Computed properties of PdGeS4 (C2/m)

PdGeS4 was built from PdSnSe4 (P-1) by replacing Se by S, then replacing Sn by Ge.

Method
r2SCAN+D3(BJ): meta-GGA DFT (our DFT code), gave the structure
HSE06+D3(BJ): hybrid DFT (VASP), at the r2SCAN+D3(BJ) geometry
rVV10: plane-wave DFT (our DFT code), relaxed for itself

Computing times, on virtual CPUs of a shared AMD EPYC server
Method | k-points | One run
r2SCAN+D3(BJ) (our DFT code) | 10×10×6 | 77 s on 1 CPU
rVV10 (our DFT code) | 10×10×6 | 56 s on 1 CPU
r2SCAN+rVV10 (our DFT code) | 10×10×6 | 65 s on 1 CPU
TASK (VASP) | 10×10×6 | not given
DD-r2SCANH (our DFT code) | 5×5×3 | 49 s on 1 CPU
HSE06+D3(BJ) (VASP) | 5×5×3 | not given
One run is the wall time to compute the 6-atom cell from scratch, at fixed geometry with those k-points, plus any analysis of its bands, orbitals and charges, which differs between methods. One run of DD-r2SCANH (our DFT code) leaves out the run for its permittivity.

The formation energy's elemental references include the S8 molecule.

Properties
Property | r2SCAN+D3(BJ) | HSE06+D3(BJ) | rVV10
Band gap (eV) | 0.68 | 1.15 | 0.38
Formation energy (eV/atom) | −0.395 | n/a | −0.349
Volume per atom (Å³) | 19.05 | n/a | 19.76
Bulk modulus (GPa) | n/a | n/a | 48
Harmonic-mean electron mass (m_e) | 0.486 | n/a | 0.496
Harmonic-mean hole mass (m_e) | 0.81 | n/a | 0.47

In r2SCAN+D3(BJ) the gap is indirect; the valence edge is mainly S p; the conduction edge is mainly S p and Pd d.

Stability
At 0 K, r2SCAN+D3(BJ) finds no imaginary vibration at the zone centre.

Structure
The crystal is monoclinic (C2/m). Its primitive cell in JSON:
{"lattice_angstrom": [[3.4545, -0.0571, -0.0099], [-1.6341, 5.6636, 0.0028], [-0.0005, -1.0529, 5.8693]], "species": ["S", "S", "S", "S", "Pd", "Ge"], "fractional": [[0.8788, 0.7577, 0.6299], [0.1212, 0.2423, 0.3701], [0.6168, 0.2335, 0.8722], [0.3832, 0.7665, 0.1278], [0.0, 0.0, 0.0], [0.5, 0.0, 0.5]]}

Ge has 6 S at 2.37 to 2.41 Å; Pd has 6 S at 2.38 Å.